Orthorhombic La5P4Sb from first principles

This crystal was modelled from La5As4Sb (Immm) by replacing As by P.

r2SCAN: meta-GGA DFT (VASP), gave the structure
PBEsol: plane-wave DFT (VASP), relaxed for itself
PET-OMat-S: machine-learned potential, relaxed for itself

Computing times, on virtual CPUs of a shared Intel Xeon server
Method | k-points | One run
r2SCAN (VASP) | 7×7×7 | 2.7 min on 16 CPUs
PBEsol (VASP) | 7×7×7 | 3.9 min on 6 CPUs
MS-PBEl (VASP) | 7×7×7 | 5.8 min on 4 CPUs
PET-OMat-S | n/a | under 1 s on 1 CPU
One run is the wall time to compute the 10-atom cell from scratch, at fixed geometry with those k-points, plus any analysis of its bands, orbitals and charges, which differs between methods.

The formation energy's elemental references include orthorhombic P. The density of states is a broadened average over interpolated bands, and can be 20% or more from the value at the Fermi level itself.

data_La5P4Sb
_symmetry_space_group_name_H-M 'Immm'
_symmetry_Int_Tables_number 71
_cell_length_a 4.341
_cell_length_b 6.191
_cell_length_c 21.828
_cell_angle_alpha 90
_cell_angle_beta 90
_cell_angle_gamma 90
loop_
_atom_site_label
_atom_site_fract_x
_atom_site_fract_y
_atom_site_fract_z
P1 0.5 0 0.1014
P2 0 0.5 0.2032
Sb1 0 0.5 0
La1 0 0 0
La2 0 0 0.1985
La3 0 0 0.3913

At 0 K, PET-OMat-S finds no imaginary vibration in a supercell of 80 atoms.

Formation energy (eV/atom): r2SCAN gives −1.738, PBEsol gives −1.467, PET-OMat-S gives −1.494
Volume per atom (Å³): r2SCAN gives 29.34, PBEsol gives 28.01, PET-OMat-S gives 29.12
Bulk modulus (GPa): PET-OMat-S gives 65
Density of states at E_F (states/eV per atom): r2SCAN gives 0.06, PBEsol gives 0.16

It has no band gap in r2SCAN, and the states at the Fermi level are mainly La d, Sb p and P p.